SnCrO3 (P21/m)

The starting structure is that of MnVO3 (P21/m), with V replaced by Cr, and Mn replaced by Sn.

VASP relaxed the atoms and the lattice in PBE+U, with PBE PAW potentials (O, Cr_pv, Sn_d), a 520 eV cutoff, Gaussian smearing of 0.05 eV, U = 3.7 eV on Cr d and 4×3×4 k-points along the computed cell's own vectors. r2SCAN was run once at that geometry, with no U, from the same starting spins. Its potential for Cr has the 3p shell in the core. The spins are collinear and spin–orbit coupling is left out, so no moment has an orbital part. An atom's moment is the part within a sphere round it, so the atoms' moments needn't add up to the cell's. In a test, such moments on V to Ni lay typically 0.2 to 0.4 μB from measured ordered moments. In a test, a search of spin orders like the one below ended with antiparallel spins for three in four known antiferromagnets, and with parallel ones for seven in eight ferromagnets.

Computing times, on virtual CPUs of a shared server
Method | k-points | Work | Runs | Total CPU time
PBE+U (VASP) | 4×3×4 | 1 cell of 20 atoms, relaxed | 4 | 68 min
r2SCAN (VASP) | 4×3×4 | 1 cell of 20 atoms, fixed geometry | 1 | 37 min
A total includes any relaxation, mostly from another method's geometry, and further runs for band edges, spin states, other properties or references, whose cells and meshes can differ.

The PBE+U formation energy is against the pure elements, each relaxed by the same method but with no U on Cr. It includes the fitted corrections of Wang et al. (2021) that the Materials Project uses: −0.687 eV for each O and −1.999 eV for each Cr. In a test on known compounds, such values lay typically 0.05 eV per atom from measured enthalpies, and over 0.18 in one case of ten. It doesn't show whether the crystal is stable against other compounds.

Property | Method and value
Net spin moment of the 20-atom cell | PBE+U gives 12.00 μB, r2SCAN gives 12.00 μB
Formation energy | PBE+U gives −1.971 eV/atom
Volume | PBE+U gives 11.61 Å³ per atom

In PBE+U the state given has parallel spins, and a gap at the computed k-points. Its spins started with sizes of 4 μB on Cr. The crystal was first relaxed from a start with parallel spins, and two other patterns of signs were then tried at that geometry. The first state is the one given. The nearest other had antiparallel spins that cancel, and lay 2 meV per atom of Cr above it. So small a difference leaves the true order open. The relaxation kept the symmetry of the atoms and their starting spins. Any distortions of under 0.02 Å were then averaged out.

The crystal is monoclinic (P21/m). Its 20-atom cell in POSCAR format:
SnCrO3
1.0
5.3984 0 0.0078
0 7.6921 0
-0.0106 0 5.5899
O Cr Sn
12 4 4
Direct
0.9055 0.75 0.9285
0.646 0.75 0.4902
0.0945 0.25 0.0715
0.354 0.25 0.5098
0.2847 0.9323 0.7778
0.178 0.5639 0.3168
0.7153 0.4323 0.2222
0.822 0.0639 0.6832
0.7153 0.0677 0.2222
0.822 0.4361 0.6832
0.2847 0.5677 0.7778
0.178 0.9361 0.3168
0.5 0 0.5
0 0.5 0
0.5 0.5 0.5
0 0 0
0.4842 0.75 0.0296
0.5158 0.25 0.9704
0.0252 0.75 0.5609
0.9748 0.25 0.4391

Spin moments in μB, in the same order of atoms:
PBE+U: −0.02 −0.03 −0.02 −0.03 −0.03 −0.03 −0.03 −0.03 −0.03 −0.03 −0.03 −0.03 2.96 2.96 2.96 2.96 0.00 0.00 0.04 0.04
r2SCAN: 0.00 −0.01 0.00 −0.01 −0.01 −0.01 −0.01 −0.01 −0.01 −0.01 −0.01 −0.01 2.90 2.90 2.90 2.90 0.00 0.00 0.05 0.05